ZrMnNi2 (Amm2)

ZrMnNi2 was derived from ZrTiNi2 (Pm; itself made from NiTi by substitution) by replacing Ti by Mn.

How was it computed?
The geometry is from PBEsol (VASP, 500 eV cutoff) under symmetry constraints. Values from the machine-learned potential PET-OMat-S follow a separate relaxation.

Computing times, on virtual CPUs of a shared Intel Xeon server
Method | k-points | One run
PBEsol (VASP) | 12×9×7 | 3.6 min on 2 CPUs
PET-OMat-S | n/a | under 1 s on 1 CPU
One run is the wall time to compute the 4-atom cell from scratch, at fixed geometry with those k-points, plus any analysis of its bands, orbitals and charges, which differs between methods.

A machine-learned potential finds that this structure, once disturbed, distorts and gains at least 24 meV per atom. The formation energy's elemental references include antiferromagnetic fcc Mn. The Fermi velocity is from interpolated bands, which at times puts it 10 to 20% too low. The density of states is a broadened average over interpolated bands, and can be 20% or more from the value at the Fermi level itself. Bulk ZrMnNi2 was computed with parallel spins. At its relaxed geometry under PBEsol, the lower of two antiparallel starts ends within 15 meV per magnetic atom, so the true order is left open.

Where are the atoms?
The crystal is orthorhombic (Amm2). Its primitive cell in POSCAR format:
ZrMnNi2
1.0
3.1127 0 -0.0624
0 3.8886 0
-1.4629 0 4.6979
Mn Ni Zr
1 2 1
Direct
0.3564 0 0.2127
0.9181 0.5 0.3362
0.0743 0 0.6486
0.6512 0.5 0.8024

What does the calculation predict?
Formation energy (eV/atom): PBEsol gives −0.134, PET-OMat-S gives −0.187
Spin moment per atom (μB): PBEsol gives 0.93
Volume per atom (Å³): PBEsol gives 14.13, PET-OMat-S gives 14.68
Bulk modulus (GPa): PET-OMat-S gives 126
Density of states at E_F (states/eV per atom): PBEsol gives 0.78
Mean Fermi velocity (10⁵ m/s): PBEsol gives 2.6

It has no band gap in PBEsol, and the states at the Fermi level are mainly Ni d and Mn d.

What is known of its stability?
At 0 K, PET-OMat-S finds it unstable, with imaginary vibration in a supercell of 64 atoms (down to 64i cm⁻¹).